Trigonal LiInO2 from first principles

The starting structure is that of CuMnO2 (C2/m), with Cu replaced by Li and Mn replaced by In.

Structure relaxed by PBEsol in the program VASP. Also run on that structure: the hybrid PBE0@PBE (GPAW) and r2SCAN (VASP). Relaxed separately: the machine-learned potential MACE-MPA-0.

Computing times, on virtual CPUs of a shared server
Method | k-points | One run
PBEsol (VASP) | 10×10×10 | not given
r2SCAN (VASP) | 10×10×10 | not given
PBE0@PBE (GPAW) | 6×6×6 | 11 min on 2 CPUs
MACE-MPA-0 | n/a | 1.2 s on 1 CPU
One run is the wall time to compute the 4-atom cell from scratch, at fixed geometry with those k-points, plus any analysis of its bands, orbitals and charges, which differs between methods.

{"space_group": "R-3m (No. 166, hexagonal axes)", "abc_angstrom": [3.176, 3.176, 14.955], "angles": [90, 90, 120], "sites": [["Li", "3b", 0, 0, 0.5], ["O", "6c", 0, 0, 0.2527], ["In", "3a", 0, 0, 0]]}

Li has 6 O at 2.24 Å; In has 6 O at 2.19 Å.

At 0 K, PBEsol finds no imaginary vibration at the zone centre.

Property | Method and value
Band gap (eV) | PBEsol gives 2.33, PBE0@PBE gives 4.60, r2SCAN gives 3.01
Formation energy (eV/atom) | PBEsol gives −1.805, MACE-MPA-0 gives −1.844
Volume per atom (Å³) | PBEsol gives 10.88, MACE-MPA-0 gives 11.31
Mean static permittivity | PBEsol gives 27.0
Bulk modulus (GPa) | PBEsol gives 102, MACE-MPA-0 gives 94
Harmonic-mean electron mass (m_e) | PBEsol gives 0.324
Mean electronic permittivity | PBEsol gives 4.15
Shear modulus (GPa) | PBEsol gives 47, MACE-MPA-0 gives 43
Debye temperature from elasticity (K) | PBEsol gives 425, MACE-MPA-0 gives 408
Highest TO phonon at Γ (cm⁻¹) | PBEsol gives 485, MACE-MPA-0 gives 474

In PBEsol the gap is indirect; the valence edge is mainly O p.

A sample of this composition has been made, with a cell that fits I41/amd (Glaum et al., 1991).